Relaxed structures: CoPt2Ni3

Films of CoPt2Ni3 with (100) faces were cut to different thicknesses. Each has the bulk's composition, and bare surfaces. Indices refer to the conventional cell of the ordered crystal (C2/m). The in-plane lattice was held at the bulk's, and all atoms relaxed.

The (100) surface of CoPt2Ni3 (C2/m), 6.4 Å film, spin-polarized, relaxed in PBE (VASP):
6
Lattice="2.6696 0 0 0 4.4657 0 0 0 17.1487" pbc="T T F"
Pt 0 1.534 6.496
Ni 1.335 3.784 6.566
Co 0 0.028 8.574
Ni 1.335 2.261 8.574
Ni 1.335 0.738 10.582
Pt 0 2.988 10.653

The (100) surface of CoPt2Ni3 (C2/m), 12.8 Å film, spin-polarized, relaxed in PBE (VASP):
12
Lattice="2.6696 0 0 0 4.4657 0 0 0 23.5563" pbc="T T F"
Pt 0 1.546 6.487
Ni 1.335 3.793 6.574
Co 0 0.041 8.573
Ni 1.335 2.26 8.575
Ni 1.335 0.769 10.647
Pt 0 2.987 10.643
Ni 0 1.548 12.91
Pt 1.335 3.797 12.913
Ni 0 0.057 14.981
Co 1.335 2.277 14.983
Ni 0 2.991 16.982
Pt 1.335 0.771 17.069

The (100) surface of CoPt2Ni3 (C2/m), 19.2 Å film, spin-polarized, relaxed in PBE (VASP):
18
Lattice="2.6696 0 0 0 4.4657 0 0 0 29.9639" pbc="T T F"
Pt 0 1.544 6.488
Ni 1.335 3.789 6.571
Co 0 0.038 8.57
Ni 1.335 2.259 8.578
Ni 1.335 0.769 10.643
Pt 0 2.986 10.641
Ni 0 1.56 12.921
Pt 1.335 3.808 12.905
Ni 0 0.056 14.982
Co 1.335 2.289 14.982
Ni 0 3.018 17.043
Pt 1.335 0.771 17.059
Pt 0 1.593 19.323
Ni 1.335 3.81 19.321
Co 0 0.075 21.394
Ni 1.335 2.32 21.386
Ni 1.335 0.789 23.393
Pt 0 3.035 23.476
